Relaxed structures: Ti4RuPd

Films of Ti4RuPd with (101) faces were cut to different thicknesses. Each has the bulk's composition, and bare surfaces. The in-plane lattice was held at the bulk's, and all atoms relaxed.

The (101) surface of Ti4RuPd (P4/mmm), 5.8 Å film, relaxed in r2SCAN (VASP):
12
Lattice="10.3008 0 0 0 3.0791 0 0 0 17.9211" pbc="T T F"
Ti 0.681 1.54 6.523
Ti 6.365 0 6.679
Ru 9.405 0 7.468
Pd 4.39 1.54 7.602
Ti 2.17 0 8.373
Ti 7.455 1.54 8.551
Ti 0.047 1.54 9.37
Ti 5.332 0 9.548
Pd 3.112 1.54 10.319
Ru 8.397 0 10.453
Ti 1.137 0 11.242
Ti 6.821 1.54 11.399

The (101) surface of Ti4RuPd (P4/mmm), 5.8 Å film, relaxed in PBEsol (VASP):
12
Lattice="10.1589 0 0 0 3.0546 0 0 0 17.9211" pbc="T T F"
Ti 0.724 1.527 6.547
Ti 6.302 0 6.673
Ru 9.302 0 7.489
Pd 4.333 1.527 7.591
Ti 2.149 0 8.394
Ti 7.344 1.527 8.541
Ti 0.055 1.527 9.38
Ti 5.25 0 9.527
Pd 3.065 1.527 10.33
Ru 8.256 0 10.432
Ti 1.096 0 11.249
Ti 6.675 1.527 11.374

The (101) surface of Ti4RuPd (P4/mmm), 8.7 Å film, relaxed in r2SCAN (VASP):
18
Lattice="10.3008 0 0 0 3.0791 0 0 0 20.8354" pbc="T T F"
Ti 6.431 0 6.619
Ti 0.769 1.54 6.587
Pd 4.369 1.54 7.416
Ru 9.466 0 7.531
Ti 2.211 0 8.391
Ti 7.492 1.54 8.527
Ti 5.28 0 9.362
Ti 0.12 1.54 9.434
Ru 8.435 0 10.418
Pd 3.285 1.54 10.418
Ti 6.449 1.54 11.402
Ti 1.289 0 11.474
Ti 9.377 1.54 12.309
Ti 4.358 0 12.445
Ru 7.403 0 13.304
Pd 2.2 1.54 13.419
Ti 0.138 0 14.216
Ti 5.8 1.54 14.249

The (101) surface of Ti4RuPd (P4/mmm), 8.7 Å film, relaxed in PBEsol (VASP):
18
Lattice="10.1589 0 0 0 3.0546 0 0 0 20.8354" pbc="T T F"
Ti 6.379 0 6.636
Ti 0.807 1.527 6.615
Pd 4.325 1.527 7.431
Ru 9.357 0 7.56
Ti 2.193 0 8.407
Ti 7.389 1.527 8.534
Ti 5.213 0 9.365
Ti 0.134 1.527 9.445
Ru 8.319 0 10.418
Pd 3.239 1.527 10.418
Ti 6.344 1.527 11.391
Ti 1.265 0 11.47
Ti 9.248 1.527 12.302
Ti 4.286 0 12.429
Ru 7.28 0 13.275
Pd 2.154 1.527 13.405
Ti 0.099 0 14.199
Ti 5.672 1.527 14.22

The (101) surface of Ti4RuPd (P4/mmm), 11.7 Å film, relaxed in r2SCAN (VASP):
24
Lattice="10.3008 0 0 0 3.0791 0 0 0 23.7496" pbc="T T F"
Ti 0.688 1.54 6.538
Ti 6.517 0 6.63
Pd 4.424 1.54 7.438
Ru 9.411 0 7.528
Ti 2.199 0 8.307
Ti 7.496 1.54 8.57
Ti 5.299 0 9.381
Ti 0.123 1.54 9.407
Pd 3.246 1.54 10.34
Ru 8.471 0 10.449
Ti 1.294 0 11.407
Ti 6.487 1.54 11.421
Ti 4.342 0 12.343
Ti 9.45 1.54 12.329
Ru 7.466 0 13.301
Pd 2.391 1.54 13.41
Ti 5.513 1.54 14.342
Ti 0.337 0 14.369
Ti 8.441 1.54 15.18
Ti 3.437 0 15.442
Ru 6.526 0 16.222
Pd 1.212 1.54 16.311
Ti 9.42 0 17.12
Ti 4.948 1.54 17.212

The (101) surface of Ti4RuPd (P4/mmm), 11.7 Å film, relaxed in PBEsol (VASP):
24
Lattice="10.1589 0 0 0 3.0546 0 0 0 23.7496" pbc="T T F"
Ti 0.729 1.527 6.582
Ti 6.453 0 6.654
Pd 4.373 1.527 7.461
Ru 9.306 0 7.565
Ti 2.184 0 8.341
Ti 7.391 1.527 8.581
Ti 5.232 0 9.393
Ti 0.135 1.527 9.431
Pd 3.205 1.527 10.364
Ru 8.355 0 10.459
Ti 1.267 0 11.414
Ti 6.395 1.527 11.415
Ti 4.291 0 12.336
Ti 9.323 1.527 12.335
Ru 7.362 0 13.29
Pd 2.353 1.527 13.386
Ti 5.424 1.527 14.319
Ti 0.326 0 14.357
Ti 8.327 1.527 15.169
Ti 3.375 0 15.408
Ru 6.411 0 16.185
Pd 1.186 1.527 16.288
Ti 9.264 0 17.096
Ti 4.829 1.527 17.168
